Relaxed structures: Hf4SiN3

In Hf4SiN3, one N atom in 18 (site 1 of 2) was replaced by C, O or S. All runs used one cell of 48 atoms, in which the atoms and the lattice relaxed.

C substituting for N (site 1 of 2) in Hf4SiN3 (P63/mmc), 1 in 18, relaxed in r2SCAN:
{"group": "P-31m", "cell": {"a": 5.553, "c": 23.746}, "sites": [["C", "1a", 0, 0, 0], ["Hf", "2e", 0, 0, 0.1654], ["Hf", "2e", 0, 0, 0.3359], ["Hf", "4h", "1/3", "2/3", 0.1644], ["Hf", "4h", "1/3", "2/3", 0.3364], ["Hf", "6k", 0, 0.3287, 0.944], ["Hf", "6k", 0, 0.3332, 0.5561], ["N", "1b", 0, 0, 0.5], ["N", "2c", "1/3", "2/3", 0], ["N", "2d", "1/3", "2/3", 0.5], ["N", "6k", 0, 0.333, 0.1099], ["N", "6k", 0, 0.3331, 0.391], ["Si", "6k", 0, 0.3352, 0.7496]]}

C substituting for N (site 1 of 2) in Hf4SiN3 (P63/mmc), 1 in 18, relaxed in PBEsol:
{"group": "P-31m", "cell": {"a": 5.518, "c": 23.646}, "sites": [["C", "1a", 0, 0, 0], ["Hf", "2e", 0, 0, 0.1647], ["Hf", "2e", 0, 0, 0.3364], ["Hf", "4h", "1/3", "2/3", 0.164], ["Hf", "4h", "1/3", "2/3", 0.3367], ["Hf", "6k", 0, 0.3301, 0.0559], ["Hf", "6k", 0, 0.3332, 0.4443], ["N", "1b", 0, 0, 0.5], ["N", "2c", "1/3", "2/3", 0], ["N", "2d", "1/3", "2/3", 0.5], ["N", "6k", 0, 0.3328, 0.8897], ["N", "6k", 0, 0.3332, 0.6095], ["Si", "6k", 0, 0.3346, 0.2503]]}

O substituting for N (site 1 of 2) in Hf4SiN3 (P63/mmc), 1 in 18, relaxed in r2SCAN:
{"group": "P-31m", "cell": {"a": 5.56, "c": 23.685}, "sites": [["Hf", "2e", 0, 0, 0.1628], ["Hf", "2e", 0, 0, 0.3368], ["Hf", "4h", "1/3", "2/3", 0.1652], ["Hf", "4h", "1/3", "2/3", 0.3359], ["Hf", "6k", 0, 0.3334, 0.5566], ["Hf", "6k", 0, 0.3481, 0.9423], ["N", "1b", 0, 0, 0.5], ["N", "2c", "1/3", "2/3", 0], ["N", "2d", "1/3", "2/3", 0.5], ["N", "6k", 0, 0.3306, 0.109], ["N", "6k", 0, 0.3345, 0.3912], ["O", "1a", 0, 0, 0], ["Si", "6k", 0, 0.3297, 0.7498]]}

O substituting for N (site 1 of 2) in Hf4SiN3 (P63/mmc), 1 in 18, relaxed in PBEsol:
{"group": "P-31m", "cell": {"a": 5.522, "c": 23.598}, "sites": [["Hf", "2e", 0, 0, 0.1624], ["Hf", "2e", 0, 0, 0.3372], ["Hf", "4h", "1/3", "2/3", 0.1645], ["Hf", "4h", "1/3", "2/3", 0.3364], ["Hf", "6k", 0, 0.3333, 0.4439], ["Hf", "6k", 0, 0.3459, 0.0571], ["N", "1b", 0, 0, 0.5], ["N", "2c", "1/3", "2/3", 0], ["N", "2d", "1/3", "2/3", 0.5], ["N", "6k", 0, 0.3318, 0.8905], ["N", "6k", 0, 0.3345, 0.6094], ["O", "1a", 0, 0, 0], ["Si", "6k", 0, 0.3297, 0.2502]]}

S substituting for N (site 1 of 2) in Hf4SiN3 (P63/mmc), 1 in 18, relaxed in r2SCAN:
{"group": "P-31m", "cell": {"a": 5.602, "c": 23.764}, "sites": [["Hf", "2e", 0, 0, 0.1663], ["Hf", "2e", 0, 0, 0.3376], ["Hf", "4h", "1/3", "2/3", 0.1682], ["Hf", "4h", "1/3", "2/3", 0.3377], ["Hf", "6k", 0, 0.3332, 0.4438], ["Hf", "6k", 0, 0.3614, 0.0621], ["N", "1b", 0, 0, 0.5], ["N", "2c", "1/3", "2/3", 0], ["N", "2d", "1/3", "2/3", 0.5], ["N", "6k", 0, 0.3232, 0.8865], ["N", "6k", 0, 0.3336, 0.6079], ["S", "1a", 0, 0, 0], ["Si", "6k", 0, 0.3345, 0.2526]]}

S substituting for N (site 1 of 2) in Hf4SiN3 (P63/mmc), 1 in 18, relaxed in PBEsol:
{"group": "P-31m", "cell": {"a": 5.562, "c": 23.675}, "sites": [["Hf", "2e", 0, 0, 0.166], ["Hf", "2e", 0, 0, 0.338], ["Hf", "4h", "1/3", "2/3", 0.1674], ["Hf", "4h", "1/3", "2/3", 0.3382], ["Hf", "6k", 0, 0.3332, 0.4443], ["Hf", "6k", 0, 0.3587, 0.0614], ["N", "1b", 0, 0, 0.5], ["N", "2c", "1/3", "2/3", 0], ["N", "2d", "1/3", "2/3", 0.5], ["N", "6k", 0, 0.3248, 0.8862], ["N", "6k", 0, 0.3333, 0.6084], ["S", "1a", 0, 0, 0], ["Si", "6k", 0, 0.3349, 0.2526]]}
